Relaxed structures: CuGeO2

Hydrostatic pressure was applied to CuGeO2. The atoms and the lattice relaxed at each pressure.

CuGeO2 (P4/nmm), unstable to distortion according to a learned potential, relaxed in PBE (GPAW):
{"group": "P4/nmm", "origin": 2, "cell": {"a": 3.785, "c": 8.162}, "sites": [["Cu", "2c", 0.25, 0.25, 0.4351], ["Ge", "2c", 0.25, 0.25, 0.1181], ["O", "2a", 0.25, 0.75, 0], ["O", "2b", 0.25, 0.75, 0.5]]}

CuGeO2 (P4/nmm), at 2.5 GPa, relaxed in PBE (GPAW):
{"group": "P4/nmm", "origin": 2, "cell": {"a": 3.761, "c": 7.989}, "sites": [["Cu", "2c", 0.25, 0.25, 0.432], ["Ge", "2c", 0.25, 0.25, 0.1197], ["O", "2a", 0.25, 0.75, 0], ["O", "2b", 0.25, 0.75, 0.5]]}

CuGeO2 (P4/nmm), at 5 GPa, relaxed in PBE (GPAW):
{"group": "P4/nmm", "origin": 2, "cell": {"a": 3.74, "c": 7.866}, "sites": [["Cu", "2c", 0.25, 0.25, 0.4302], ["Ge", "2c", 0.25, 0.25, 0.1207], ["O", "2a", 0.25, 0.75, 0], ["O", "2b", 0.25, 0.75, 0.5]]}

CuGeO2 (P4/nmm), at 7.5 GPa, relaxed in PBE (GPAW):
{"group": "P4/nmm", "origin": 2, "cell": {"a": 3.721, "c": 7.769}, "sites": [["Cu", "2c", 0.25, 0.25, 0.4291], ["Ge", "2c", 0.25, 0.25, 0.1213], ["O", "2a", 0.25, 0.75, 0], ["O", "2b", 0.25, 0.75, 0.5]]}
